Relaxed structures: Li6In5Al

Hydrostatic pressure was applied to Li6In5Al. The atoms and the lattice relaxed at each pressure.

Li6In5Al (P3m1), unstable to distortion according to a learned potential, relaxed in LDA (SIESTA):
{"group": "P3m1", "cell": {"a": 4.681, "c": 11.42}, "sites": [["Al", "1a", 0, 0, 0.9967], ["In", "1a", 0, 0, 0.2404], ["In", "1b", "1/3", "2/3", 0.3311], ["In", "1b", "1/3", "2/3", 0.5839], ["In", "1c", "2/3", "1/3", 0.6709], ["In", "1c", "2/3", "1/3", 0.9258], ["Li", "1a", 0, 0, 0.4957], ["Li", "1a", 0, 0, 0.7503], ["Li", "1b", "1/3", "2/3", 0.0812], ["Li", "1b", "1/3", "2/3", 0.8371], ["Li", "1c", "2/3", "1/3", 0.1688], ["Li", "1c", "2/3", "1/3", 0.4181]]}

Li6In5Al (P3m1), at 2.5 GPa, relaxed in PBE (VASP):
{"group": "P3m1", "cell": {"a": 4.718, "c": 11.492}, "sites": [["Al", "1a", 0, 0, 0.9957], ["In", "1a", 0, 0, 0.2391], ["In", "1b", "1/3", "2/3", 0.3306], ["In", "1b", "1/3", "2/3", 0.584], ["In", "1c", "2/3", "1/3", 0.6714], ["In", "1c", "2/3", "1/3", 0.9272], ["Li", "1a", 0, 0, 0.4953], ["Li", "1a", 0, 0, 0.7515], ["Li", "1b", "1/3", "2/3", 0.0798], ["Li", "1b", "1/3", "2/3", 0.8375], ["Li", "1c", "2/3", "1/3", 0.1694], ["Li", "1c", "2/3", "1/3", 0.4185]]}

Li6In5Al (P3m1), at 2.5 GPa, relaxed in LDA (SIESTA):
{"group": "P3m1", "cell": {"a": 4.607, "c": 11.236}, "sites": [["Al", "1a", 0, 0, 0.9964], ["In", "1a", 0, 0, 0.2401], ["In", "1b", "1/3", "2/3", 0.3311], ["In", "1b", "1/3", "2/3", 0.5839], ["In", "1c", "2/3", "1/3", 0.6712], ["In", "1c", "2/3", "1/3", 0.9262], ["Li", "1a", 0, 0, 0.4956], ["Li", "1a", 0, 0, 0.7502], ["Li", "1b", "1/3", "2/3", 0.081], ["Li", "1b", "1/3", "2/3", 0.8371], ["Li", "1c", "2/3", "1/3", 0.1689], ["Li", "1c", "2/3", "1/3", 0.4183]]}

Li6In5Al (P3m1), at 5 GPa, relaxed in PBE (VASP):
{"group": "P3m1", "cell": {"a": 4.646, "c": 11.306}, "sites": [["Al", "1a", 0, 0, 0.9955], ["In", "1a", 0, 0, 0.239], ["In", "1b", "1/3", "2/3", 0.3306], ["In", "1b", "1/3", "2/3", 0.584], ["In", "1c", "2/3", "1/3", 0.6716], ["In", "1c", "2/3", "1/3", 0.9274], ["Li", "1a", 0, 0, 0.4953], ["Li", "1a", 0, 0, 0.7513], ["Li", "1b", "1/3", "2/3", 0.0796], ["Li", "1b", "1/3", "2/3", 0.8375], ["Li", "1c", "2/3", "1/3", 0.1696], ["Li", "1c", "2/3", "1/3", 0.4185]]}

Li6In5Al (P3m1), at 5 GPa, relaxed in LDA (SIESTA):
{"group": "P3m1", "cell": {"a": 4.547, "c": 11.086}, "sites": [["Al", "1a", 0, 0, 0.9961], ["In", "1a", 0, 0, 0.2399], ["In", "1b", "1/3", "2/3", 0.331], ["In", "1b", "1/3", "2/3", 0.5839], ["In", "1c", "2/3", "1/3", 0.6714], ["In", "1c", "2/3", "1/3", 0.9265], ["Li", "1a", 0, 0, 0.4955], ["Li", "1a", 0, 0, 0.7502], ["Li", "1b", "1/3", "2/3", 0.0808], ["Li", "1b", "1/3", "2/3", 0.8371], ["Li", "1c", "2/3", "1/3", 0.1691], ["Li", "1c", "2/3", "1/3", 0.4184]]}

Li6In5Al (P3m1), at 10 GPa, relaxed in PBE (VASP):
{"group": "P3m1", "cell": {"a": 4.534, "c": 11.029}, "sites": [["Al", "1a", 0, 0, 0.995], ["In", "1a", 0, 0, 0.2387], ["In", "1b", "1/3", "2/3", 0.3306], ["In", "1b", "1/3", "2/3", 0.584], ["In", "1c", "2/3", "1/3", 0.672], ["In", "1c", "2/3", "1/3", 0.9278], ["Li", "1a", 0, 0, 0.4952], ["Li", "1a", 0, 0, 0.7511], ["Li", "1b", "1/3", "2/3", 0.0796], ["Li", "1b", "1/3", "2/3", 0.8374], ["Li", "1c", "2/3", "1/3", 0.1698], ["Li", "1c", "2/3", "1/3", 0.4187]]}

Li6In5Al (P3m1), at 10 GPa, relaxed in LDA (SIESTA):
{"group": "P3m1", "cell": {"a": 4.452, "c": 10.851}, "sites": [["Al", "1a", 0, 0, 0.9956], ["In", "1a", 0, 0, 0.2393], ["In", "1b", "1/3", "2/3", 0.331], ["In", "1b", "1/3", "2/3", 0.5839], ["In", "1c", "2/3", "1/3", 0.6719], ["In", "1c", "2/3", "1/3", 0.9271], ["Li", "1a", 0, 0, 0.4953], ["Li", "1a", 0, 0, 0.7502], ["Li", "1b", "1/3", "2/3", 0.0806], ["Li", "1b", "1/3", "2/3", 0.8372], ["Li", "1c", "2/3", "1/3", 0.1693], ["Li", "1c", "2/3", "1/3", 0.4186]]}
